Relaxed structures: Ag2CuAl2

Films of Ag2CuAl2 with (001) faces were cut to different thicknesses. Each has the bulk's composition, and bare surfaces. Indices refer to the conventional cell of the ordered crystal (Immm). The in-plane lattice was held at the bulk's, and all atoms relaxed.

Ag2CuAl2 (Immm), relaxed in AM05 (SIESTA):
{"group": "Immm", "cell": {"a": 2.922, "b": 3.858, "c": 13.528}, "sites": [["Ag", "4i", 0, 0, 0.3985], ["Al", "4i", 0, 0, 0.1936], ["Cu", "2a", 0, 0, 0]]}

The (001) surface of Ag2CuAl2 (Immm), 6.8 Å film, relaxed in PBE (VASP):
5
Lattice="3.9234 0 0 0 2.9815 0 0 0 18.272" pbc="T T F"
Al 1.962 1.491 6.511
Ag 0 0 7.676
Cu 1.962 1.491 9.136
Ag 0 0 10.596
Al 1.962 1.491 11.761

The (001) surface of Ag2CuAl2 (Immm), 6.8 Å film, relaxed in AM05 (SIESTA):
5
Lattice="3.8574 0 0 0 2.9222 0 0 0 18.272" pbc="T T F"
Al 1.929 1.461 6.482
Ag 0 0 7.72
Cu 1.929 1.461 9.136
Ag 0 0 10.552
Al 1.929 1.461 11.79

The (001) surface of Ag2CuAl2 (Immm), 13.6 Å film, relaxed in PBE (VASP):
10
Lattice="3.9234 0 0 0 2.9815 0 0 0 25.0766" pbc="T T F"
Al 1.962 1.491 6.516
Ag 0 0 7.654
Cu 1.962 1.491 9.142
Ag 0 0 10.523
Al 1.962 1.491 11.769
Al 0 0 13.307
Ag 1.962 1.491 14.553
Cu 0 0 15.934
Ag 1.962 1.491 17.423
Al 0 0 18.561

The (001) surface of Ag2CuAl2 (Immm), 13.6 Å film, relaxed in AM05 (SIESTA):
10
Lattice="3.8574 0 0 0 2.9222 0 0 0 25.0766" pbc="T T F"
Al 1.929 1.461 6.502
Ag 0 0 7.716
Cu 1.929 1.461 9.159
Ag 0 0 10.507
Al 1.929 1.461 11.778
Al 0 0 13.298
Ag 1.929 1.461 14.57
Cu 0 0 15.918
Ag 1.929 1.461 17.361
Al 0 0 18.575

The (001) surface of Ag2CuAl2 (Immm), 20.4 Å film, relaxed in PBE (VASP):
15
Lattice="3.9234 0 0 0 2.9815 0 0 0 31.8812" pbc="T T F"
Al 1.962 1.491 6.523
Ag 0 0 7.661
Cu 1.962 1.491 9.148
Ag 0 0 10.524
Al 1.962 1.491 11.765
Al 0 0 13.317
Ag 1.962 1.491 14.532
Cu 0 0 15.941
Ag 1.962 1.491 17.349
Al 0 0 18.564
Al 1.962 1.491 20.116
Ag 0 0 21.357
Cu 1.962 1.491 22.733
Ag 0 0 24.221
Al 1.962 1.491 25.358

The (001) surface of Ag2CuAl2 (Immm), 20.4 Å film, relaxed in AM05 (SIESTA):
15
Lattice="3.8574 0 0 0 2.9222 0 0 0 31.8812" pbc="T T F"
Al 1.929 1.461 6.532
Ag 0 0 7.739
Cu 1.929 1.461 9.181
Ag 0 0 10.526
Al 1.929 1.461 11.792
Al 0 0 13.319
Ag 1.929 1.461 14.564
Cu 0 0 15.941
Ag 1.929 1.461 17.317
Al 0 0 18.563
Al 1.929 1.461 20.089
Ag 0 0 21.355
Cu 1.929 1.461 22.7
Ag 0 0 24.143
Al 1.929 1.461 25.349
